Relaxed structures: In3GaSe4

In In3GaSe4, one Se atom in 16 (site 3 of 4) was replaced by Br, Te or Bi. All runs used one cell of 32 atoms, in which the atoms and the lattice relaxed.

Br substituting for Se (site 3 of 4) in In3GaSe4 (R3m), 1 in 16, spin-polarized, relaxed in r2SCAN+D3(BJ):
{"group": "R3m", "cell": {"a": 7.969, "c": 49.97}, "sites": [["Br", "3a", 0, 0, 0.6849], ["Ga", "3a", 0, 0, 0.0006], ["Ga", "9b", 0.0389, 0.5194, 0.9986], ["In", "3a", 0, 0, 0.4435], ["In", "3a", 0, 0, 0.4993], ["In", "3a", 0, 0, 0.9478], ["In", "9b", 0.0001, 0.5, 0.4997], ["In", "9b", 0.0003, 0.5001, 0.444], ["In", "9b", 0.0097, 0.5048, 0.9468], ["Se", "3a", 0, 0, 0.0849], ["Se", "3a", 0, 0, 0.192], ["Se", "3a", 0, 0, 0.5903], ["Se", "9b", 0.001, 0.5005, 0.1919], ["Se", "9b", 0.0048, 0.5024, 0.5875], ["Se", "9b", 0.1673, 0.3345, 0.418], ["Se", "9b", 0.1679, 0.3358, 0.0222]]}

Br substituting for Se (site 3 of 4) in In3GaSe4 (R3m), 1 in 16, spin-polarized, relaxed in rVV10:
{"group": "R3m", "cell": {"a": 8.165, "c": 49.509}, "sites": [["Br", "3a", 0, 0, 0.6874], ["Ga", "3a", 0, 0, 0.0012], ["Ga", "9b", 0.0293, 0.5146, 0.9996], ["In", "3a", 0, 0, 0.4428], ["In", "3a", 0, 0, 0.5001], ["In", "3a", 0, 0, 0.9469], ["In", "9b", 0.0001, 0.5001, 0.4432], ["In", "9b", 0.0053, 0.5026, 0.9457], ["In", "9b", 0.1667, 0.3333, 0.8338], ["Se", "3a", 0, 0, 0.0834], ["Se", "3a", 0, 0, 0.1935], ["Se", "3a", 0, 0, 0.5877], ["Se", "9b", 0.001, 0.5005, 0.1934], ["Se", "9b", 0.0038, 0.5019, 0.5861], ["Se", "9b", 0.1672, 0.3344, 0.4167], ["Se", "9b", 0.1679, 0.3358, 0.0235]]}

Te substituting for Se (site 3 of 4) in In3GaSe4 (R3m), 1 in 16, relaxed in r2SCAN+D3(BJ):
{"group": "R3m", "cell": {"a": 7.945, "c": 50.373}, "sites": [["Ga", "3a", 0, 0, 0.4986], ["Ga", "9b", 0.009, 0.5045, 0.4986], ["In", "3a", 0, 0, 0.0001], ["In", "3a", 0, 0, 0.4466], ["In", "3a", 0, 0, 0.9449], ["In", "9b", 0.0027, 0.5014, 0.4468], ["In", "9b", 0.1668, 0.3335, 0.3329], ["In", "9b", 0.167, 0.3339, 0.2777], ["Se", "3a", 0, 0, 0.0885], ["Se", "3a", 0, 0, 0.5851], ["Se", "3a", 0, 0, 0.6919], ["Se", "9b", 0.0006, 0.5003, 0.0876], ["Se", "9b", 0.0018, 0.5009, 0.5856], ["Se", "9b", 0.167, 0.334, 0.52], ["Se", "9b", 0.1671, 0.3342, 0.0253], ["Te", "3a", 0, 0, 0.1903]]}

Te substituting for Se (site 3 of 4) in In3GaSe4 (R3m), 1 in 16, relaxed in rVV10:
{"group": "R3m", "cell": {"a": 8.146, "c": 49.776}, "sites": [["Ga", "3a", 0, 0, 0.9996], ["Ga", "9b", 0.0094, 0.5047, 0.9994], ["In", "3a", 0, 0, 0.4442], ["In", "3a", 0, 0, 0.501], ["In", "3a", 0, 0, 0.9458], ["In", "9b", 0.0027, 0.5013, 0.9459], ["In", "9b", 0.1668, 0.3336, 0.8337], ["In", "9b", 0.1671, 0.3341, 0.7767], ["Se", "3a", 0, 0, 0.0835], ["Se", "3a", 0, 0, 0.1933], ["Se", "3a", 0, 0, 0.5871], ["Se", "9b", 0.0006, 0.5003, 0.5862], ["Se", "9b", 0.0024, 0.5012, 0.0841], ["Se", "9b", 0.1672, 0.3344, 0.0216], ["Se", "9b", 0.1673, 0.3346, 0.5268], ["Te", "3a", 0, 0, 0.6916]]}

Bi substituting for Se (site 3 of 4) in In3GaSe4 (R3m), 1 in 16, relaxed in r2SCAN+D3(BJ):
{"group": "R3m", "cell": {"a": 8.011, "c": 49.463}, "sites": [["Bi", "3a", 0, 0, 0.3053], ["Ga", "3a", 0, 0, 0.0013], ["Ga", "9b", 0.0023, 0.5012, 0.9999], ["In", "3a", 0, 0, 0.0542], ["In", "3a", 0, 0, 0.4995], ["In", "3a", 0, 0, 0.5558], ["In", "9b", 0.0003, 0.5002, 0.5001], ["In", "9b", 0.0018, 0.5009, 0.5565], ["In", "9b", 0.1673, 0.3346, 0.3865], ["Se", "3a", 0, 0, 0.412], ["Se", "3a", 0, 0, 0.8078], ["Se", "3a", 0, 0, 0.9161], ["Se", "9b", 0.0011, 0.5005, 0.4127], ["Se", "9b", 0.0014, 0.5007, 0.3144], ["Se", "9b", 0.0014, 0.5007, 0.8077], ["Se", "9b", 0.1672, 0.3344, 0.2486]]}

Bi substituting for Se (site 3 of 4) in In3GaSe4 (R3m), 1 in 16, relaxed in rVV10:
{"group": "R3m", "cell": {"a": 8.203, "c": 49.283}, "sites": [["Bi", "3a", 0, 0, 0.6959], ["Ga", "3a", 0, 0, 0.9992], ["Ga", "9b", 0.1678, 0.3356, 0.334], ["In", "3a", 0, 0, 0.4437], ["In", "3a", 0, 0, 0.5014], ["In", "3a", 0, 0, 0.9449], ["In", "9b", 0.0016, 0.5008, 0.9461], ["In", "9b", 0.167, 0.3339, 0.8339], ["In", "9b", 0.1678, 0.3356, 0.7763], ["Se", "3a", 0, 0, 0.0828], ["Se", "3a", 0, 0, 0.1935], ["Se", "3a", 0, 0, 0.5868], ["Se", "9b", 0.0009, 0.5005, 0.0838], ["Se", "9b", 0.1671, 0.3342, 0.9193], ["Se", "9b", 0.1674, 0.3349, 0.0201], ["Se", "9b", 0.1675, 0.3349, 0.5269]]}
